Crystal record: TiNb2Pt4Al (R-3m)

TiNb2Pt4Al was built from TiNb2Ru4Al (R-3m; itself made from TiNbRu2 by substitution) by replacing Ru by Pt.

How was it computed?
r2SCAN: meta-GGA DFT (our DFT code), gave the structure
HSE06: hybrid DFT (our DFT code), relaxed for itself
PBEsol: plane-wave DFT (our DFT code), relaxed for itself
PET-OMat-S: machine-learned potential, relaxed for itself

Computing times, on virtual CPUs of a shared AMD EPYC server
Method | k-points | One run
r2SCAN (our DFT code) | 10×10×10 | 90 s on 1 CPU
PBEsol (our DFT code) | 10×10×10 | 72 s on 1 CPU
MS2 (VASP) | 10×10×10 | not given
MS-PBEl (VASP) | 10×10×10 | not given
HSE06 (our DFT code) | 8×8×8 | 40 s on 8 CPUs
PET-OMat-S | n/a | under 1 s on 1 CPU
PBEsol+DMFT (w2dynamics) | 10×10×10 | not given
One run is the wall time to compute the 8-atom cell from scratch, at fixed geometry with those k-points, plus any analysis of its bands, orbitals and charges, which differs between methods. DMFT's k-points and times are for primitive cells, which can have fewer atoms, and one run covers its bands and all the iterations of its loop.

A machine-learned potential finds that this structure, once disturbed, distorts and gains at least 21 meV per atom. HSE06 tends to make a metal's bands too wide and its moments too large, so a GGA is often nearer to measurement. The density of states is a broadened average over interpolated bands, and can be 20% or more from the value at the Fermi level itself.

Where are the atoms?
The crystal is trigonal (R-3m). Its primitive cell in POSCAR format:
TiNb2Pt4Al
1.0
-2.2434 3.8857 0
2.2434 3.8857 0
2.2434 -1.2952 -7.3556
Al Ti Nb Pt
1 1 2 4
Direct
0 0 0
0 0.5 0.5
0.4657 0.7672 0.6985
0.5343 0.2328 0.3015
0.2582 0.3709 0.8874
0.7829 0.1086 0.6743
0.2171 0.8914 0.3257
0.7418 0.6291 0.1126

What does the calculation predict?
Property | r2SCAN | HSE06 | PBEsol | PET-OMat-S
Formation energy (eV/atom) | −0.711 | −0.773 | −0.663 | −0.640
Volume per atom (Å³) | 16.03 | 15.94 | 15.77 | 16.37
Density of states at E_F (states/eV per atom) | 0.73 | 0.50 | 0.77 | n/a
Highest phonon at Γ (cm⁻¹) | n/a | 458 | 438 | 404

It has no band gap in r2SCAN, and the states at the Fermi level are mainly Nb d, Ti d and Pt d. It has none in HSE06 either. Dynamical mean-field theory (PBEsol+DMFT in w2dynamics; U = 3 eV and J = 0.48 eV on Nb d; U = 3.7 eV and J = 0.57 eV on Ti d) describes the paramagnet at 600 K. Such results depend on U and J. The paramagnet is a Fermi liquid. It has a mass enhancement of 1.1 and no large unscreened d moment.

What is known of its stability?
At 0 K, r2SCAN finds it unstable against strain, though HSE06 finds no imaginary vibration at the zone centre.